Relaxed structures: PdNi3Si4

Biaxial strain was applied to PdNi3Si4 in the (100) plane. Positive strain is tensile. Indices refer to the conventional cell of the ordered crystal (Pm). The atoms and the rest of the lattice relaxed, so that the only stress is the imposed one.

PdNi3Si4 (Pm), +0.75% biaxial strain in the (100) plane, relaxed in PBE (VASP):
{"group": "Pm", "cell": {"a": 5.281, "b": 3.397, "c": 5.831, "beta": 90.27}, "sites": [["Ni", "1a", 0.0112, 0, 0.8093], ["Ni", "1a", 0.5046, 0, 0.6961], ["Ni", "1b", 0.9949, 0.5, 0.1863], ["Pd", "1b", 0.4947, 0.5, 0.3126], ["Si", "1a", 0.1639, 0, 0.428], ["Si", "1a", 0.6915, 0, 0.0661], ["Si", "1b", 0.3135, 0.5, 0.9093], ["Si", "1b", 0.8258, 0.5, 0.5924]]}

PdNi3Si4 (Pm), +1.5% biaxial strain in the (100) plane, relaxed in PBE (VASP):
{"group": "Pm", "cell": {"a": 5.25, "b": 3.422, "c": 5.875, "beta": 90.27}, "sites": [["Ni", "1a", 0.0109, 0, 0.808], ["Ni", "1a", 0.5046, 0, 0.6967], ["Ni", "1b", 0.9952, 0.5, 0.187], ["Pd", "1b", 0.495, 0.5, 0.3118], ["Si", "1a", 0.1643, 0, 0.4279], ["Si", "1a", 0.6919, 0, 0.0665], ["Si", "1b", 0.3131, 0.5, 0.909], ["Si", "1b", 0.825, 0.5, 0.5931]]}

PdNi3Si4 (Pm), +2.25% biaxial strain in the (100) plane, relaxed in PBE (VASP):
{"group": "Pm", "cell": {"a": 5.219, "b": 3.447, "c": 5.918, "beta": 90.27}, "sites": [["Ni", "1a", 0.0106, 0, 0.8066], ["Ni", "1a", 0.5048, 0, 0.6975], ["Ni", "1b", 0.9954, 0.5, 0.1877], ["Pd", "1b", 0.4953, 0.5, 0.3109], ["Si", "1a", 0.1647, 0, 0.4278], ["Si", "1a", 0.6925, 0, 0.067], ["Si", "1b", 0.3126, 0.5, 0.9087], ["Si", "1b", 0.8243, 0.5, 0.5937]]}

PdNi3Si4 (Pm), +2.25% biaxial strain in the (100) plane, other dimensions held, relaxed in PBE (VASP):
{"group": "Pm", "cell": {"a": 5.312, "b": 3.447, "c": 5.918, "beta": 90.27}, "sites": [["Ni", "1a", 0.0095, 0, 0.8066], ["Ni", "1a", 0.5032, 0, 0.6982], ["Ni", "1b", 0.9962, 0.5, 0.1881], ["Pd", "1b", 0.4961, 0.5, 0.3108], ["Si", "1a", 0.1661, 0, 0.4283], ["Si", "1a", 0.6933, 0, 0.0665], ["Si", "1b", 0.3114, 0.5, 0.9095], ["Si", "1b", 0.8242, 0.5, 0.592]]}
